Tetragonal LuTi2Al4 from first principles

LuTi2Al4 was derived from LuTi2Ga4 (I4/mmm) by replacing Ga by Al.

Our DFT code relaxed the cell in r2SCAN, with our DFT code's soft PAW datasets, plane waves to 500 eV, Gaussian smearing of 0.1 eV. A copy was also relaxed with the hybrid HSE06 (our DFT code) and PBEsol (our DFT code).

Computing times, on virtual CPUs of a shared AMD EPYC server
Method | k-points | One run
r2SCAN (our DFT code) | 9×9×9 | 44 s on 1 CPU
PBEsol (our DFT code) | 9×9×9 | 32 s on 1 CPU
OFR2 (VASP) | 9×9×9 | not given
r2SCAN+SOC (our DFT code) | 9×9×9 | 76 s on 1 CPU
HSE06 (our DFT code) | 7×7×7 | 39 s on 4 CPUs
PBEsol+DMFT (w2dynamics) | 8×8×8 | not given
One run is the wall time to compute the 7-atom cell from scratch, at fixed geometry with those k-points, plus any analysis of its bands, orbitals and charges, which differs between methods. DMFT's k-points and times are for primitive cells, which can have fewer atoms, and one run covers its bands and all the iterations of its loop.

HSE06 tends to make a metal's bands too wide and its moments too large, so a GGA is often nearer to measurement. The density of states is a broadened average over interpolated bands, and can be 20% or more from the value at the Fermi level itself.

Property | Method and value
Formation energy (eV/atom) | r2SCAN gives −0.462, HSE06 gives −0.458, PBEsol gives −0.415
Volume per atom (Å³) | r2SCAN gives 17.85, HSE06 gives 17.93, PBEsol gives 17.58
Bulk modulus (GPa) | PBEsol gives 103
Density of states within 0.4 eV of E_F (states/eV per atom) | r2SCAN gives 0.83, HSE06 gives 0.64, PBEsol gives 0.91
Shear modulus (GPa) | PBEsol gives 67
Debye temperature from elasticity (K) | PBEsol gives 461

It has no band gap in r2SCAN, and the states at the Fermi level are mainly Ti d. It has none in HSE06 either. Dynamical mean-field theory (PBEsol+DMFT in w2dynamics; U = 3.7 eV and J = 0.57 eV on Ti d; no 4f states) describes the paramagnet at 600 K. Such results depend on U and J. The paramagnet is a Fermi liquid. It has a mass enhancement of 1.2 and no large unscreened d moment.

At 0 K, r2SCAN finds no imaginary vibration at the zone centre.

The crystal is tetragonal (I4/mmm). Its primitive cell in JSON:
{"lattice_angstrom": [[2.703, -3.3995, 3.3995], [2.703, 3.3995, -3.3995], [-2.703, 3.3995, 3.3995]], "species": ["Ti", "Ti", "Al", "Al", "Al", "Al", "Lu"], "fractional": [[0.75, 0.25, 0.5], [0.25, 0.75, 0.5], [0.3039, 0.3039, 0.6078], [0.6961, 0.6961, 0.3922], [0.3039, 0.6961, 0.0], [0.6961, 0.3039, 0.0], [0.0, 0.0, 0.0]]}